Relaxed structures: Rb4Au2O

In Rb4Au2O, one Rb atom in 20 (16-fold site) was replaced by K or Sr. All runs used one cell of 35 atoms, in which the atoms and the lattice relaxed.

Rb4Au2O (P-1), relaxed in r2SCAN:
{"group": "P-1", "cell": {"a": 4.386, "b": 6.799, "c": 8.713, "alpha": 98.47, "beta": 104.56, "gamma": 108.81}, "sites": [["Au", "2i", 0.0172, 0.3946, 0.6399], ["O", "1a", 0, 0, 0], ["Rb", "2i", 0.2489, 0.1723, 0.3254], ["Rb", "2i", 0.4003, 0.749, 0.0516]]}

Rb4Au2O (P-1), relaxed in PBEsol:
{"group": "P-1", "cell": {"a": 4.333, "b": 6.767, "c": 8.557, "alpha": 98.01, "beta": 104.64, "gamma": 108.67}, "sites": [["Au", "2i", 0.0184, 0.3985, 0.6385], ["O", "1a", 0, 0, 0], ["Rb", "2i", 0.2493, 0.1718, 0.3267], ["Rb", "2i", 0.4003, 0.7484, 0.0521]]}

Rb4Au2O (P-1), relaxed in r2SCAN+D3(BJ)-ATM:
{"group": "P-1", "cell": {"a": 4.336, "b": 6.71, "c": 8.67, "alpha": 98.43, "beta": 104.47, "gamma": 108.85}, "sites": [["Au", "2i", 0.0169, 0.3931, 0.6408], ["O", "1a", 0, 0, 0], ["Rb", "2i", 0.248, 0.1699, 0.326], ["Rb", "2i", 0.3985, 0.7461, 0.0509]]}

Rb4Au2O (P-1), relaxed in HISS:
{"group": "P-1", "cell": {"a": 4.372, "b": 7.005, "c": 8.781, "alpha": 99.13, "beta": 104.41, "gamma": 108.18}, "sites": [["Au", "2i", 0.0167, 0.3936, 0.64], ["O", "1a", 0, 0, 0], ["Rb", "2i", 0.2472, 0.1747, 0.3197], ["Rb", "2i", 0.4037, 0.7579, 0.0496]]}

Rb4Au2O (P-1), relaxed in HSE06:
{"group": "P-1", "cell": {"a": 4.425, "b": 7.054, "c": 8.807, "alpha": 71.37, "beta": 75.45, "gamma": 71.72}, "sites": [["Au", "2i", 0.375, 0.6078, 0.6422], ["O", "1a", 0, 0, 0], ["Rb", "2i", 0.0706, 0.1796, 0.6792], ["Rb", "2i", 0.3537, 0.2414, 0.0513]]}

K substituting for Rb (16-fold site) in Rb4Au2O (P-1), 1 in 20, relaxed in r2SCAN:
35
Lattice="4.0555 -4.3839 -8.2585 -2.3655 6.5731 -8.0771 8.7861 4.3837 7.8988" pbc="T T T"
K 1.276 2.197 -13.731
Au 0.695 4.308 -11.126
Rb 4.388 0.009 -10.923
Rb 4.381 4.374 -10.927
Rb 8.739 4.374 -8.79
Rb 2.32 2.193 -8.62
O 10.456 6.569 -8.375
O 4.05 0 -8.252
O 4.05 4.384 -8.256
Rb 5.785 2.191 -7.885
Rb 5.794 6.569 -7.898
Rb -0.635 4.382 -7.677
Rb 3.716 -0.01 -5.584
Rb 3.706 4.382 -5.592
Au 7.442 0.002 -5.42
Au 7.449 4.422 -5.439
Au 0.989 6.578 -5.252
Au 1.007 2.169 -5.224
Au 9.482 -0.016 -3.196
Au 9.492 4.467 -3.242
Au 3.041 2.189 -2.999
Au 3.039 6.578 -3.013
Rb 6.797 2.217 -2.855
Rb 6.74 6.575 -2.842
Rb 11.107 2.196 -0.737
Rb 4.693 0.004 -0.565
Rb 4.687 4.379 -0.544
O 6.434 2.195 -0.194
O 6.425 6.571 -0.175
Rb 8.164 4.39 0.186
Rb 1.721 2.188 0.4
Rb 6.087 2.185 2.472
Rb 6.088 6.582 2.495
Au 9.816 2.167 2.644
Rb 9.149 4.352 5.273

K substituting for Rb (16-fold site) in Rb4Au2O (P-1), 1 in 20, relaxed in PBEsol:
35
Lattice="4.1033 -4.3315 -8.1624 -2.2961 6.4924 -7.9342 8.6962 4.3319 7.7115" pbc="T T T"
K 1.383 2.169 -13.526
Au 0.74 4.245 -10.969
Rb 4.443 0.01 -10.796
Rb 4.436 4.316 -10.802
Rb 8.77 4.322 -8.726
Rb 2.372 2.165 -8.503
O 10.488 6.489 -8.332
O 4.098 -0.002 -8.153
O 4.099 4.33 -8.16
Rb 5.829 2.162 -7.801
Rb 5.837 6.487 -7.817
Rb -0.569 4.328 -7.546
Rb 3.753 -0.013 -5.514
Rb 3.745 4.329 -5.525
Au 7.492 -0.004 -5.378
Au 7.493 4.369 -5.397
Au 1.077 6.499 -5.164
Au 1.078 2.145 -5.134
Au 9.449 4.424 -3.271
Au 9.437 -0.023 -3.233
Au 3.02 2.167 -2.991
Au 3.015 6.499 -3.004
Rb 6.789 2.189 -2.872
Rb 6.722 6.497 -2.856
Rb 11.069 2.168 -0.817
Rb 4.676 0.006 -0.599
Rb 4.67 4.325 -0.574
O 6.414 2.169 -0.242
O 6.402 6.493 -0.216
Rb 8.137 4.341 0.128
Rb 1.719 2.161 0.384
Rb 6.064 2.158 2.396
Rb 6.052 6.505 2.424
Au 9.789 2.143 2.542
Rb 9.074 4.301 5.112

K substituting for Rb (16-fold site) in Rb4Au2O (P-1), 1 in 20, relaxed in r2SCAN+D3(BJ)-ATM:
35
Lattice="3.9989 -4.3371 -8.2235 -2.3363 6.5038 -8.0452 8.6681 4.3351 7.8685" pbc="T T T"
K 1.289 2.174 -13.672
Au 0.689 4.252 -11.078
Rb 4.308 0.007 -10.88
Rb 4.3 4.329 -10.881
Rb 8.602 4.33 -8.748
Rb 2.271 2.167 -8.575
O 10.317 6.497 -8.343
O 3.996 0 -8.216
O 3.99 4.34 -8.218
Rb 5.72 2.17 -7.85
Rb 5.728 6.5 -7.872
Rb -0.609 4.332 -7.654
Rb 3.686 -0.014 -5.554
Rb 3.67 4.342 -5.562
Au 7.332 0 -5.399
Au 7.342 4.382 -5.418
Au 0.99 2.145 -5.205
Au 0.953 6.509 -5.23
Au 9.36 -0.018 -3.178
Au 9.366 4.427 -3.222
Au 3.009 2.167 -2.987
Au 2.993 6.511 -2.996
Rb 6.682 2.196 -2.848
Rb 6.624 6.504 -2.832
Rb 10.941 2.169 -0.731
Rb 4.608 0.002 -0.558
Rb 4.603 4.332 -0.536
O 6.342 2.17 -0.193
O 6.334 6.499 -0.172
Rb 8.067 4.34 0.183
Rb 1.717 2.166 0.389
Rb 6.02 2.158 2.467
Rb 6.019 6.515 2.49
Au 9.68 2.134 2.629
Rb 9.014 4.299 5.246

K substituting for Rb (16-fold site) in Rb4Au2O (P-1), 1 in 20, relaxed in HISS:
35
Lattice="4.2113 -4.3684 -8.3112 -2.4392 6.5542 -8.1226 9.0907 4.369 7.9325" pbc="T T T"
K 1.298 2.193 -13.866
Au 0.732 4.298 -11.197
Rb 4.581 4.358 -10.956
Rb 4.583 0.012 -10.947
Rb 9.127 4.36 -8.84
Rb 2.477 2.188 -8.661
O 10.842 6.552 -8.444
O 4.204 0.002 -8.305
O 4.209 4.37 -8.314
Rb 5.939 2.183 -7.956
Rb 5.947 6.547 -7.966
Rb -0.713 4.374 -7.729
Rb 3.829 -0.004 -5.665
Rb 3.82 4.366 -5.678
Au 7.717 0.002 -5.458
Au 7.72 4.401 -5.477
Au 1.051 2.163 -5.253
Au 1.057 6.557 -5.288
Au 9.836 4.458 -3.279
Au 9.822 -0.017 -3.227
Au 3.149 2.186 -3.02
Au 3.158 6.556 -3.038
Rb 7.071 2.207 -2.835
Rb 7.015 6.558 -2.823
Rb 11.568 2.192 -0.739
Rb 4.929 0.006 -0.563
Rb 4.922 4.364 -0.54
O 6.667 2.19 -0.204
O 6.656 6.553 -0.184
Rb 8.392 4.38 0.16
Rb 1.717 2.18 0.391
Rb 6.283 2.18 2.434
Rb 6.276 6.558 2.456
Au 10.157 2.17 2.651
Rb 9.493 4.345 5.339

K substituting for Rb (16-fold site) in Rb4Au2O (P-1), 1 in 20, relaxed in HSE06:
35
Lattice="4.223 -4.4145 -8.2977 -2.4868 6.623 -8.1292 9.1966 4.4145 7.9595" pbc="T T T"
Au 0.724 4.351 -11.17
Rb 4.632 4.402 -10.955
Rb 4.631 0.015 -10.946
Rb 9.185 4.402 -8.825
Rb 2.475 2.215 -8.669
O 10.906 6.62 -8.404
O 4.213 0.003 -8.293
O 4.223 4.414 -8.302
Rb 5.962 2.203 -7.923
Rb 5.972 6.615 -7.931
Rb -0.752 4.425 -7.713
K 10.4 6.631 -5.888
Rb 3.802 4.409 -5.653
Rb 3.802 -0.003 -5.643
Au 7.741 0.003 -5.465
Au 7.748 4.44 -5.479
Au 1.016 2.188 -5.278
Au 1.036 6.625 -5.32
Au 9.929 -0.013 -3.167
Au 9.939 4.497 -3.228
Au 3.189 2.205 -2.979
Au 3.211 6.624 -2.996
Rb 7.167 2.227 -2.823
Rb 7.11 6.625 -2.814
Rb 11.671 2.219 -0.719
Rb 4.979 0.004 -0.562
Rb 4.97 4.407 -0.54
O 6.73 2.213 -0.183
O 6.717 6.62 -0.164
Rb 8.464 4.427 0.198
Rb 1.725 2.2 0.414
Rb 6.309 2.205 2.466
Rb 6.304 6.624 2.485
Au 10.232 2.196 2.658
Rb 9.625 4.393 5.356

Sr substituting for Rb (16-fold site) in Rb4Au2O (P-1), 1 in 20, relaxed in r2SCAN:
35
Lattice="4.0846 -4.3917 -8.223 -2.3451 6.6058 -8.0352 8.7808 4.3958 7.8285" pbc="T T T"
Sr 1.297 2.222 -13.694
Au 0.768 4.253 -11.135
Rb 4.439 0.001 -10.902
Rb 4.414 4.475 -10.858
Rb 8.772 4.321 -8.844
Rb 2.385 2.196 -8.622
O 4.102 0.009 -8.224
O 4.048 4.43 -8.184
O 10.43 6.6 -8.077
Rb 5.827 6.607 -7.874
Rb 5.795 2.243 -7.832
Rb -0.576 4.276 -7.624
Rb 3.769 0.021 -5.545
Rb 3.62 4.422 -5.55
Au 7.627 4.531 -5.526
Au 7.515 0.035 -5.417
Au 1.028 2.093 -5.179
Au 0.738 6.641 -5.184
Au 9.587 4.578 -3.347
Au 9.541 -0.001 -3.195
Au 3.016 2.161 -2.962
Au 2.944 6.635 -3.038
Rb 6.861 2.271 -2.881
Rb 6.753 6.576 -2.907
Rb 11.13 2.286 -0.829
Rb 4.697 0.026 -0.57
Rb 4.707 4.407 -0.601
O 6.437 2.211 -0.22
O 6.451 6.593 -0.235
Rb 8.166 4.393 0.167
Rb 1.757 2.312 0.408
Rb 6.05 2.173 2.44
Au 9.962 2.1 2.538
Rb 6.117 6.569 2.456
Rb 9.193 4.311 5.31

Sr substituting for Rb (16-fold site) in Rb4Au2O (P-1), 1 in 20, relaxed in PBEsol:
35
Lattice="4.1185 -4.333 -8.128 -2.2861 6.5201 -7.9049 8.6962 4.3367 7.66" pbc="T T T"
Sr 1.415 2.194 -13.504
Au 0.82 4.147 -10.977
Rb 4.47 -0.001 -10.768
Rb 4.436 4.423 -10.728
Rb 8.782 4.271 -8.777
Rb 2.429 2.164 -8.489
O 4.138 0.007 -8.114
O 4.079 4.378 -8.079
O 10.455 6.511 -8.047
Rb 5.852 6.521 -7.8
Rb 5.825 2.215 -7.745
Rb -0.522 4.214 -7.506
Rb 3.79 0.004 -5.465
Rb 3.632 4.362 -5.477
Au 7.667 4.505 -5.496
Au 7.549 0.029 -5.37
Au 1.075 2.06 -5.092
Au 0.796 6.56 -5.082
Au 9.555 4.566 -3.354
Au 9.489 -0.013 -3.228
Au 2.889 6.563 -3.049
Au 2.986 2.135 -2.946
Rb 6.865 2.257 -2.899
Rb 6.724 6.492 -2.918
Rb 11.089 2.245 -0.894
Rb 4.674 0.033 -0.599
Rb 4.682 4.351 -0.629
O 6.41 2.186 -0.269
O 6.417 6.507 -0.271
Rb 8.132 4.342 0.119
Rb 1.754 2.281 0.394
Au 9.939 2.041 2.433
Rb 6.017 2.149 2.365
Rb 6.073 6.498 2.398
Rb 9.13 4.234 5.152

Sr substituting for Rb (16-fold site) in Rb4Au2O (P-1), 1 in 20, relaxed in r2SCAN+D3(BJ)-ATM:
35
Lattice="4.0174 -4.3463 -8.1928 -2.3128 6.5382 -8.0092 8.6497 4.3508 7.8061" pbc="T T T"
Sr 1.28 2.202 -13.634
Au 0.747 4.215 -11.085
Rb 4.356 -0.009 -10.868
Rb 4.328 4.436 -10.82
Rb 8.613 4.289 -8.803
Rb 2.331 2.172 -8.585
O 4.041 0.003 -8.197
O 3.985 4.384 -8.155
O 10.261 6.536 -8.044
Rb 5.752 6.544 -7.856
Rb 5.724 2.215 -7.809
Rb -0.553 4.242 -7.607
Rb 3.735 0.015 -5.525
Rb 3.603 4.376 -5.524
Au 7.476 4.48 -5.497
Au 7.392 0.03 -5.4
Au 1.011 2.069 -5.169
Au 0.722 6.573 -5.159
Au 9.431 4.53 -3.32
Au 9.404 0.001 -3.182
Au 2.991 2.134 -2.956
Au 2.905 6.568 -3.028
Rb 6.726 2.245 -2.873
Rb 6.615 6.515 -2.895
Rb 10.94 2.259 -0.818
Rb 4.604 0.02 -0.552
Rb 4.615 4.362 -0.593
O 6.335 2.186 -0.218
O 6.346 6.532 -0.23
Rb 8.055 4.354 0.159
Rb 1.752 2.274 0.395
Rb 5.991 2.15 2.438
Au 9.785 2.094 2.539
Rb 6.039 6.506 2.453
Rb 9.038 4.27 5.293

Sr substituting for Rb (16-fold site) in Rb4Au2O (P-1), 1 in 20, relaxed in HSE06:
35
Lattice="4.2508 -4.4197 -8.2297 -2.534 6.6322 -8.0798 9.3167 4.4186 7.9264" pbc="T T T"
Au 0.733 4.253 -11.168
Rb 4.674 0.096 -10.909
Rb 4.699 4.422 -10.854
Rb 2.507 2.221 -8.631
O 4.236 0.047 -8.242
O 4.208 4.452 -8.191
O 10.928 6.629 -8.053
Rb 5.995 -2.022 -7.855
Rb 5.959 2.281 -7.783
Rb 6.01 6.613 -7.81
Rb -0.743 4.233 -7.672
Sr 10.529 6.651 -5.874
Rb 3.843 0.046 -5.568
Rb 3.592 4.488 -5.591
Au 7.8 0.024 -5.452
Au 8.076 4.543 -5.495
Au 0.548 6.686 -5.405
Au 1.005 2.118 -5.197
Au 10.123 4.608 -3.285
Au 10.119 -0.051 -3.045
Au 3.115 2.208 -2.932
Rb 7.359 2.247 -2.793
Au 3.291 6.638 -2.839
Rb 7.195 6.578 -2.825
Rb 11.801 2.34 -0.763
Rb 5.041 0.027 -0.615
Rb 5.067 4.391 -0.548
Rb 5.038 8.716 -0.542
O 6.804 2.199 -0.157
O 6.828 6.586 -0.164
Rb 8.547 4.379 0.26
Rb 6.222 2.149 2.472
Rb 6.406 6.554 2.511
Au 10.577 2.092 2.604
Rb 9.785 4.337 5.441
